Relaxed structures: NiRh7Pd2

Biaxial strain was applied to NiRh7Pd2 in the (001) plane. Positive strain is tensile. Indices refer to the conventional cell of the ordered crystal (C2). The atoms and the rest of the lattice relaxed, so that the only stress is the imposed one.

NiRh7Pd2 (C2), spin-polarized, relaxed in PBEsol:
{"group": "C2", "cell": {"a": 4.616, "b": 13.361, "c": 4.617, "beta": 109.29}, "sites": [["Ni", "2b", 0, 0.7008, 0.5], ["Pd", "2a", 0, 0.9998, 0], ["Pd", "2b", 0, 0.5016, 0.5], ["Rh", "2a", 0, 0.201, 0], ["Rh", "2a", 0, 0.3983, 0], ["Rh", "2a", 0, 0.6037, 0], ["Rh", "2a", 0, 0.7979, 0], ["Rh", "2b", 0, 0.1039, 0.5], ["Rh", "2b", 0, 0.2972, 0.5], ["Rh", "2b", 0, 0.8958, 0.5]]}

NiRh7Pd2 (C2), -0.8% biaxial strain in the (001) plane, spin-polarized, relaxed in PBEsol:
{"group": "C2", "cell": {"a": 4.579, "b": 13.255, "c": 4.633, "beta": 109.03}, "sites": [["Ni", "2b", 0, 0.7008, 0.5], ["Pd", "2a", 0, 0.9998, 0], ["Pd", "2b", 0, 0.5017, 0.5], ["Rh", "2a", 0, 0.2009, 0], ["Rh", "2a", 0, 0.3985, 0], ["Rh", "2a", 0, 0.6034, 0], ["Rh", "2a", 0, 0.7981, 0], ["Rh", "2b", 0, 0.1037, 0.5], ["Rh", "2b", 0, 0.2971, 0.5], ["Rh", "2b", 0, 0.896, 0.5]]}

NiRh7Pd2 (C2), +0.8% biaxial strain in the (001) plane, spin-polarized, relaxed in PBEsol:
{"group": "C2", "cell": {"a": 4.653, "b": 13.468, "c": 4.601, "beta": 109.56}, "sites": [["Ni", "2b", 0, 0.7008, 0.5], ["Pd", "2a", 0, 0.9997, 0], ["Pd", "2b", 0, 0.5016, 0.5], ["Rh", "2a", 0, 0.2011, 0], ["Rh", "2a", 0, 0.3981, 0], ["Rh", "2a", 0, 0.604, 0], ["Rh", "2a", 0, 0.7978, 0], ["Rh", "2b", 0, 0.1041, 0.5], ["Rh", "2b", 0, 0.2972, 0.5], ["Rh", "2b", 0, 0.8955, 0.5]]}

NiRh7Pd2 (C2), +1.6% biaxial strain in the (001) plane, spin-polarized, relaxed in PBEsol:
{"group": "C2", "cell": {"a": 4.69, "b": 13.575, "c": 4.586, "beta": 109.82}, "sites": [["Ni", "2b", 0, 0.7008, 0.5], ["Pd", "2a", 0, 0.9997, 0], ["Pd", "2b", 0, 0.5016, 0.5], ["Rh", "2a", 0, 0.2012, 0], ["Rh", "2a", 0, 0.3979, 0], ["Rh", "2a", 0, 0.6043, 0], ["Rh", "2a", 0, 0.7976, 0], ["Rh", "2b", 0, 0.1044, 0.5], ["Rh", "2b", 0, 0.2973, 0.5], ["Rh", "2b", 0, 0.8951, 0.5]]}

NiRh7Pd2 (C2), +1.6% biaxial strain in the (001) plane, other dimensions held, spin-polarized, relaxed in PBEsol:
{"group": "C2", "cell": {"a": 4.69, "b": 13.575, "c": 4.625, "beta": 109.58}, "sites": [["Ni", "2b", 0, 0.7008, 0.5], ["Pd", "2a", 0, 0.9998, 0], ["Pd", "2b", 0, 0.5015, 0.5], ["Rh", "2a", 0, 0.2012, 0], ["Rh", "2a", 0, 0.3978, 0], ["Rh", "2a", 0, 0.6042, 0], ["Rh", "2a", 0, 0.7978, 0], ["Rh", "2b", 0, 0.1045, 0.5], ["Rh", "2b", 0, 0.2973, 0.5], ["Rh", "2b", 0, 0.8951, 0.5]]}
